Relaxed structures: Ga4Te2SeS

A uniaxial stress strained Ga4Te2SeS along [11-20]. Positive strain is tensile. Indices refer to the conventional cell of the ordered crystal (P3m1). The atoms and the rest of the lattice relaxed, so that the only stress is the imposed one.

Ga4Te2SeS (P3m1), -0.8% uniaxial strain along [11-20], relaxed in PBE+D3(BJ) (GPAW):
{"group": "Cm", "cell": {"a": 6.765, "b": 3.869, "c": 32.244, "beta": 90.01}, "sites": [["Ga", "2a", 0.1661, 0.5, 0.045], ["Ga", "2a", 0.1667, 0.5, 0.9691], ["Ga", "2a", 0.1672, 0.5, 0.5343], ["Ga", "2a", 0.1672, 0.5, 0.4578], ["Ga", "2a", 0.3339, 0, 0.7053], ["Ga", "2a", 0.3342, 0, 0.7808], ["Ga", "2a", 0.4989, 0.5, 0.2881], ["Ga", "2a", 0.4998, 0.5, 0.2122], ["S", "2a", 0.3345, 0, 0.4282], ["S", "2a", 0.3345, 0, 0.5638], ["Se", "2a", 0.1673, 0.5, 0.1771], ["Se", "2a", 0.4986, 0.5, 0.0801], ["Te", "2a", 0.166, 0.5, 0.6628], ["Te", "2a", 0.1664, 0.5, 0.8233], ["Te", "2a", 0.1668, 0.5, 0.3304], ["Te", "2a", 0.4987, 0.5, 0.9266]]}

Ga4Te2SeS (P3m1), -1.6% uniaxial strain along [11-20], relaxed in PBE+D3(BJ) (GPAW):
{"group": "Cm", "cell": {"a": 6.775, "b": 3.837, "c": 32.32, "beta": 90.01}, "sites": [["Ga", "2a", 0.1655, 0.5, 0.0449], ["Ga", "2a", 0.1667, 0.5, 0.9692], ["Ga", "2a", 0.1677, 0.5, 0.5342], ["Ga", "2a", 0.1677, 0.5, 0.458], ["Ga", "2a", 0.3345, 0, 0.7053], ["Ga", "2a", 0.3352, 0, 0.7807], ["Ga", "2a", 0.4978, 0.5, 0.288], ["Ga", "2a", 0.4995, 0.5, 0.2123], ["S", "2a", 0.3357, 0, 0.4283], ["S", "2a", 0.3357, 0, 0.5639], ["Se", "2a", 0.1679, 0.5, 0.1771], ["Se", "2a", 0.4972, 0.5, 0.0801], ["Te", "2a", 0.1653, 0.5, 0.6628], ["Te", "2a", 0.1662, 0.5, 0.8233], ["Te", "2a", 0.1669, 0.5, 0.3304], ["Te", "2a", 0.4974, 0.5, 0.9266]]}

Ga4Te2SeS (P3m1), -2.4% uniaxial strain along [11-20], relaxed in PBE+D3(BJ) (GPAW):
{"group": "Cm", "cell": {"a": 6.785, "b": 3.806, "c": 32.394, "beta": 90.0}, "sites": [["Ga", "2a", 0.1631, 0.5, 0.0447], ["Ga", "2a", 0.165, 0.5, 0.9692], ["Ga", "2a", 0.1701, 0.5, 0.5343], ["Ga", "2a", 0.1702, 0.5, 0.4582], ["Ga", "2a", 0.3356, 0, 0.7055], ["Ga", "2a", 0.3361, 0, 0.7806], ["Ga", "2a", 0.4964, 0.5, 0.2878], ["Ga", "2a", 0.4987, 0.5, 0.2123], ["S", "2a", 0.3387, 0, 0.5641], ["S", "2a", 0.3387, 0, 0.4284], ["Se", "2a", 0.1679, 0.5, 0.177], ["Se", "2a", 0.4939, 0.5, 0.08], ["Te", "2a", 0.1651, 0.5, 0.6628], ["Te", "2a", 0.1658, 0.5, 0.8233], ["Te", "2a", 0.1667, 0.5, 0.3303], ["Te", "2a", 0.4945, 0.5, 0.9265]]}

Ga4Te2SeS (P3m1), -2.4% uniaxial strain along [11-20], other dimensions held, relaxed in PBE+D3(BJ) (GPAW):
{"group": "Cm", "cell": {"a": 6.755, "b": 3.806, "c": 32.148, "beta": 90.0}, "sites": [["Ga", "2a", 0.1633, 0.5, 0.955], ["Ga", "2a", 0.165, 0.5, 0.0309], ["Ga", "2a", 0.1699, 0.5, 0.4655], ["Ga", "2a", 0.1699, 0.5, 0.542], ["Ga", "2a", 0.3353, 0, 0.2948], ["Ga", "2a", 0.3358, 0, 0.2192], ["Ga", "2a", 0.4968, 0.5, 0.712], ["Ga", "2a", 0.4989, 0.5, 0.7879], ["S", "2a", 0.3382, 0, 0.4354], ["S", "2a", 0.3383, 0, 0.5721], ["Se", "2a", 0.1678, 0.5, 0.8235], ["Se", "2a", 0.4945, 0.5, 0.9194], ["Te", "2a", 0.1654, 0.5, 0.3378], ["Te", "2a", 0.1661, 0.5, 0.1762], ["Te", "2a", 0.1666, 0.5, 0.6691], ["Te", "2a", 0.495, 0.5, 0.074]]}
